Relaxed structures: NbWSe5

Biaxial strain was applied to NbWSe5 in the (100) plane. Positive strain is tensile. The atoms and the rest of the lattice relaxed, so that the only stress is the imposed one.

NbWSe5 (P21/m), relaxed in r2SCAN+rVV10 (VASP):
{"group": "P2_1/m", "cell": {"a": 9.456, "b": 3.446, "c": 10.251, "beta": 112.73}, "sites": [["Nb", "2e", 0.2168, 0.25, 0.1353], ["Se", "2e", 0.0074, 0.75, 0.1377], ["Se", "2e", 0.176, 0.75, 0.6742], ["Se", "2e", 0.2467, 0.25, 0.411], ["Se", "2e", 0.3381, 0.75, 0.0105], ["Se", "2e", 0.4444, 0.75, 0.2574], ["W", "2e", 0.0377, 0.75, 0.4104]]}

NbWSe5 (P21/m), +0.8% biaxial strain in the (100) plane, relaxed in r2SCAN+rVV10 (VASP):
{"group": "P2_1/m", "cell": {"a": 9.411, "b": 3.474, "c": 10.333, "beta": 113.14}, "sites": [["Nb", "2e", 0.2168, 0.25, 0.1368], ["Se", "2e", 0.0066, 0.75, 0.1377], ["Se", "2e", 0.1772, 0.75, 0.6736], ["Se", "2e", 0.2464, 0.25, 0.4109], ["Se", "2e", 0.3385, 0.75, 0.0139], ["Se", "2e", 0.4455, 0.75, 0.2595], ["W", "2e", 0.0373, 0.75, 0.4108]]}

NbWSe5 (P21/m), +0.8% biaxial strain in the (100) plane, relaxed in rev-vdW-DF2 (VASP):
{"group": "P2_1/m", "cell": {"a": 9.352, "b": 3.466, "c": 10.337, "beta": 113.86}, "sites": [["Nb", "2e", 0.2208, 0.25, 0.1383], ["Se", "2e", 0.007, 0.75, 0.1379], ["Se", "2e", 0.1811, 0.75, 0.6775], ["Se", "2e", 0.2511, 0.25, 0.4135], ["Se", "2e", 0.3412, 0.75, 0.014], ["Se", "2e", 0.4532, 0.75, 0.266], ["W", "2e", 0.038, 0.75, 0.4108]]}

NbWSe5 (P21/m), +1.6% biaxial strain in the (100) plane, relaxed in r2SCAN+rVV10 (VASP):
{"group": "P2_1/m", "cell": {"a": 9.364, "b": 3.501, "c": 10.415, "beta": 113.53}, "sites": [["Nb", "2e", 0.2169, 0.25, 0.1383], ["Se", "2e", 0.0057, 0.75, 0.1376], ["Se", "2e", 0.1784, 0.75, 0.673], ["Se", "2e", 0.2461, 0.25, 0.4106], ["Se", "2e", 0.3393, 0.75, 0.0174], ["Se", "2e", 0.4465, 0.75, 0.2616], ["W", "2e", 0.0368, 0.75, 0.4113]]}

NbWSe5 (P21/m), +1.6% biaxial strain in the (100) plane, relaxed in rev-vdW-DF2 (VASP):
{"group": "P2_1/m", "cell": {"a": 9.302, "b": 3.493, "c": 10.419, "beta": 114.25}, "sites": [["Nb", "2e", 0.221, 0.25, 0.1396], ["Se", "2e", 0.0063, 0.75, 0.138], ["Se", "2e", 0.1822, 0.75, 0.6769], ["Se", "2e", 0.251, 0.25, 0.4132], ["Se", "2e", 0.3419, 0.75, 0.017], ["Se", "2e", 0.4547, 0.75, 0.2677], ["W", "2e", 0.0377, 0.75, 0.4112]]}

NbWSe5 (P21/m), +2.4% biaxial strain in the (100) plane, relaxed in r2SCAN+rVV10 (VASP):
{"group": "P2_1/m", "cell": {"a": 9.319, "b": 3.529, "c": 10.497, "beta": 113.9}, "sites": [["Nb", "2e", 0.2169, 0.25, 0.1397], ["Se", "2e", 0.0048, 0.75, 0.1375], ["Se", "2e", 0.1796, 0.75, 0.6723], ["Se", "2e", 0.2457, 0.25, 0.4103], ["Se", "2e", 0.3401, 0.75, 0.0209], ["Se", "2e", 0.4475, 0.75, 0.2637], ["W", "2e", 0.0364, 0.75, 0.4117]]}

NbWSe5 (P21/m), +2.4% biaxial strain in the (100) plane, relaxed in rev-vdW-DF2 (VASP):
{"group": "P2_1/m", "cell": {"a": 9.254, "b": 3.521, "c": 10.501, "beta": 114.64}, "sites": [["Nb", "2e", 0.2213, 0.25, 0.141], ["Se", "2e", 0.0056, 0.75, 0.138], ["Se", "2e", 0.1833, 0.75, 0.6763], ["Se", "2e", 0.2508, 0.25, 0.4129], ["Se", "2e", 0.3427, 0.75, 0.0203], ["Se", "2e", 0.4561, 0.75, 0.2697], ["W", "2e", 0.0374, 0.75, 0.4117]]}

NbWSe5 (P21/m), +2.4% biaxial strain in the (100) plane, other dimensions held, relaxed in r2SCAN+rVV10 (VASP):
{"group": "P2_1/m", "cell": {"a": 9.494, "b": 3.529, "c": 10.497, "beta": 113.25}, "sites": [["Nb", "2e", 0.2125, 0.25, 0.1378], ["Se", "2e", 0.0046, 0.75, 0.1372], ["Se", "2e", 0.1762, 0.75, 0.6701], ["Se", "2e", 0.2399, 0.25, 0.4082], ["Se", "2e", 0.3354, 0.75, 0.0191], ["Se", "2e", 0.4378, 0.75, 0.2603], ["W", "2e", 0.0351, 0.75, 0.4111]]}

NbWSe5 (P21/m), +2.4% biaxial strain in the (100) plane, other dimensions held, relaxed in rev-vdW-DF2 (VASP):
{"group": "P2_1/m", "cell": {"a": 9.437, "b": 3.521, "c": 10.501, "beta": 113.9}, "sites": [["Nb", "2e", 0.2163, 0.25, 0.139], ["Se", "2e", 0.0051, 0.75, 0.1376], ["Se", "2e", 0.1799, 0.75, 0.6737], ["Se", "2e", 0.2446, 0.25, 0.4107], ["Se", "2e", 0.3379, 0.75, 0.0187], ["Se", "2e", 0.4451, 0.75, 0.2659], ["W", "2e", 0.0358, 0.75, 0.411]]}
